Relaxed structures: Ti2CSi

In Ti2CSi, every Ti atom was replaced by Zr, Ta or W. Each began in the structure of Ti2CSi, and the atoms and the lattice relaxed within its symmetry.

Ti2CSi (Pmc21), relaxed in vdW-DF3-opt2 (Quantum ESPRESSO):
{"group": "Pmc2_1", "cell": {"a": 3.177, "b": 4.709, "c": 6.306}, "sites": [["C", "2b", 0.5, 0.1168, 0.958], ["Si", "2a", 0, 0.3717, 0.0354], ["Ti", "2a", 0, 0.1225, 0.6757], ["Ti", "2b", 0.5, 0.3417, 0.331]]}

Ti2CSi (Pmc21), relaxed in LDA (GPAW):
{"group": "Pmc2_1", "cell": {"a": 3.142, "b": 4.652, "c": 6.216}, "sites": [["C", "2b", 0.5, 0.1192, 0.9592], ["Si", "2a", 0, 0.3727, 0.0346], ["Ti", "2a", 0, 0.1212, 0.6758], ["Ti", "2b", 0.5, 0.3411, 0.3304]]}

Ti2CSi (Pmc21), relaxed in r2SCAN+D3(BJ) (our DFT code):
{"group": "Pmc2_1", "cell": {"a": 3.165, "b": 4.68, "c": 6.272}, "sites": [["C", "2b", 0.5, 0.1209, 0.9582], ["Si", "2a", 0, 0.3705, 0.0359], ["Ti", "2a", 0, 0.1243, 0.6749], ["Ti", "2b", 0.5, 0.3446, 0.331]]}

Ti2CSi (Pmc21), relaxed in HSE06 (our DFT code):
{"group": "Pmc2_1", "cell": {"a": 3.175, "b": 4.682, "c": 6.26}, "sites": [["C", "2b", 0.5, 0.1197, 0.9584], ["Si", "2a", 0, 0.371, 0.0367], ["Ti", "2a", 0, 0.1247, 0.6735], ["Ti", "2b", 0.5, 0.3452, 0.3314]]}

Zr2CSi (Pmc21), relaxed in r2SCAN+D3(BJ) (our DFT code):
{"group": "Pmc2_1", "cell": {"a": 3.4, "b": 5.042, "c": 6.746}, "sites": [["C", "2b", 0.5, 0.1258, 0.959], ["Si", "2a", 0, 0.3638, 0.0349], ["Zr", "2a", 0, 0.1247, 0.6771], ["Zr", "2b", 0.5, 0.3557, 0.3289]]}

Zr2CSi (Pmc21), relaxed in HSE06 (our DFT code):
{"group": "Pmc2_1", "cell": {"a": 3.407, "b": 5.04, "c": 6.738}, "sites": [["C", "2b", 0.5, 0.1244, 0.959], ["Si", "2a", 0, 0.3649, 0.0354], ["Zr", "2a", 0, 0.1243, 0.6771], ["Zr", "2b", 0.5, 0.3563, 0.3285]]}

Ta2CSi (Pmc21), relaxed in vdW-DF3-opt2 (Quantum ESPRESSO):
{"group": "Pmc2_1", "cell": {"a": 3.135, "b": 5.633, "c": 6.31}, "sites": [["C", "2b", 0.5, 0.0255, 0.4295], ["Si", "2a", 0, 0.3458, 0.0373], ["Ta", "2a", 0, 0.0871, 0.6874], ["Ta", "2b", 0.5, 0.3817, 0.3458]]}

Ta2CSi (Pmc21), relaxed in LDA (GPAW):
{"group": "Pmc2_1", "cell": {"a": 3.091, "b": 5.553, "c": 6.26}, "sites": [["C", "2b", 0.5, 0.0214, 0.4303], ["Si", "2a", 0, 0.3449, 0.0365], ["Ta", "2a", 0, 0.088, 0.6872], ["Ta", "2b", 0.5, 0.3789, 0.346]]}

Ta2CSi (Pmc21), relaxed in r2SCAN+D3(BJ) (our DFT code):
{"group": "Pmc2_1", "cell": {"a": 3.136, "b": 5.589, "c": 6.288}, "sites": [["C", "2b", 0.5, 0.0284, 0.4289], ["Si", "2a", 0, 0.3478, 0.0386], ["Ta", "2a", 0, 0.0882, 0.6882], ["Ta", "2b", 0.5, 0.3845, 0.3443]]}

Ta2CSi (Pmc21), relaxed in HSE06 (our DFT code):
{"group": "Pmc2_1", "cell": {"a": 3.138, "b": 5.618, "c": 6.291}, "sites": [["C", "2b", 0.5, 0.0281, 0.4291], ["Si", "2a", 0, 0.348, 0.0378], ["Ta", "2a", 0, 0.0862, 0.6881], ["Ta", "2b", 0.5, 0.3825, 0.345]]}

W2CSi (Pmc21), relaxed in PBEsol (our DFT code):
{"group": "Pmc2_1", "cell": {"a": 2.933, "b": 4.568, "c": 7.44}, "sites": [["C", "2b", 0.5, 0.0157, 0.0541], ["Si", "2a", 0, 0.2762, 0.9812], ["W", "2a", 0, 0.2718, 0.6545], ["W", "2b", 0.5, 0.2233, 0.3102]]}

W2CSi (Pmc21), relaxed in r2SCAN+D3(BJ) (our DFT code):
{"group": "Pmc2_1", "cell": {"a": 2.935, "b": 4.563, "c": 7.428}, "sites": [["C", "2b", 0.5, 0.0168, 0.054], ["Si", "2a", 0, 0.2749, 0.9814], ["W", "2a", 0, 0.2726, 0.6544], ["W", "2b", 0.5, 0.225, 0.3102]]}

W2CSi (Pmc21), relaxed in HSE06 (our DFT code):
{"group": "Pmc2_1", "cell": {"a": 2.955, "b": 4.547, "c": 7.438}, "sites": [["C", "2b", 0.5, 0.0144, 0.0553], ["Si", "2a", 0, 0.2729, 0.9803], ["W", "2a", 0, 0.2725, 0.6541], ["W", "2b", 0.5, 0.2193, 0.3103]]}

W2CSi (Pmc21), held on the lattice of Ti2CSi, relaxed in r2SCAN (our DFT code):
{"group": "Pmc2_1", "cell": {"a": 3.179, "b": 4.706, "c": 6.316}, "sites": [["C", "2b", 0.5, 0.0509, 0.0174], ["Si", "2a", 0, 0.367, 0.0067], ["W", "2a", 0, 0.1763, 0.6721], ["W", "2b", 0.5, 0.2894, 0.3039]]}

W2CSi (Pmc21), held on the lattice of Ti2CSi, relaxed in PBEsol (our DFT code):
{"group": "Pmc2_1", "cell": {"a": 3.166, "b": 4.684, "c": 6.261}, "sites": [["C", "2b", 0.5, 0.0588, 0.0121], ["Si", "2a", 0, 0.3694, 0.0088], ["W", "2a", 0, 0.1707, 0.6739], ["W", "2b", 0.5, 0.2912, 0.3053]]}

W2CSi (Pmc21), held on the lattice of Ti2CSi, relaxed in r2SCAN+D3(BJ) (our DFT code):
{"group": "Pmc2_1", "cell": {"a": 3.164, "b": 4.681, "c": 6.272}, "sites": [["C", "2b", 0.5, 0.0564, 0.0129], ["Si", "2a", 0, 0.3681, 0.0084], ["W", "2a", 0, 0.1734, 0.6743], ["W", "2b", 0.5, 0.2923, 0.3044]]}

W2CSi (Pmc21), held on the lattice of Ti2CSi, relaxed in HSE06 (our DFT code):
{"group": "Pmc2_1", "cell": {"a": 3.175, "b": 4.682, "c": 6.26}, "sites": [["C", "2b", 0.5, 0.0517, 0.0165], ["Si", "2a", 0, 0.3696, 0.0067], ["W", "2a", 0, 0.1729, 0.6735], ["W", "2b", 0.5, 0.2901, 0.3033]]}
